Computed properties of Sr2CoPO6 (Fm-3m)

This crystal was built from Sr2CoBiO6 (I4/m) by replacing Bi by P.

Our DFT code relaxed the cell in PBEsol, with our DFT code's soft PAW datasets, plane waves to 420 eV, Gaussian smearing of 0.1 eV. A copy was also relaxed with the machine-learned potential PET-OMat-S.

Computing times, on virtual CPUs of a shared AMD EPYC server
Method | k-points | One run
PBEsol (our DFT code) | 7×7×7 | 18 s on 1 CPU
r2SCAN (VASP) | 7×7×7 | not given
PET-OMat-S | n/a | under 1 s on 1 CPU
PBEsol+DMFT (w2dynamics) | 8×8×8 | not given
One run is the wall time to compute the 10-atom cell from scratch, at fixed geometry with those k-points, plus any analysis of its bands, orbitals and charges, which differs between methods. DMFT's k-points and times are for primitive cells, which can have fewer atoms, and one run covers its bands and all the iterations of its loop.

PBEsol often misses the gap of magnetic compounds like this one. The formation energy's elemental references include orthorhombic P. Bulk Sr2CoPO6 was computed with parallel spins. At its relaxed geometry under PBEsol, the lower of two antiparallel starts ends within 15 meV per magnetic atom, so the true order is left open.

The crystal is cubic (Fm-3m). Its primitive cell in JSON:
{"lattice_angstrom": [[-2.6438, 2.6438, 3.7389], [2.6438, -2.6438, 3.7389], [2.6438, 2.6438, -3.7389]], "species": ["O", "O", "O", "O", "O", "O", "Co", "Sr", "Sr", "P"], "fractional": [[0.7693, 0.7693, 0.0], [0.2307, 0.2307, 0.0], [0.2307, 0.7693, 0.0], [0.7693, 0.2307, 0.0], [0.2307, 0.2307, 0.4614], [0.7693, 0.7693, 0.5386], [0.5, 0.5, 0.0], [0.25, 0.75, 0.5], [0.75, 0.25, 0.5], [0.0, 0.0, 0.0]]}

Method | Formation energy (eV/atom) | Spin moment per atom (μB) | Volume per atom (Å³)
PBEsol | −2.201 | 0.40 | 10.45
PET-OMat-S | n/a | n/a | 11.17

It has no band gap in PBEsol, and the states at the Fermi level are mainly Co d and O p. r2SCAN in the program VASP disagrees on the band gap, giving 0.40 eV. The hybrid HSE06 in our DFT code has no result, as its electronic state failed the program's own checks. The hybrid HISS in our DFT code has no result, as its electronic state failed the program's own checks. Dynamical mean-field theory (PBEsol+DMFT in w2dynamics; U = 8.1 eV and J = 0.88 eV on Co d; a static U of 8 eV on O p and 2 eV on P p) describes the paramagnet at 600 K. Such results depend on U and J. The paramagnet is an insulator, but the Monte Carlo doesn't settle the size of its gap. It has unscreened d moments of up to 3.7 μB.

At 0 K, PBEsol finds no imaginary vibration at the zone centre.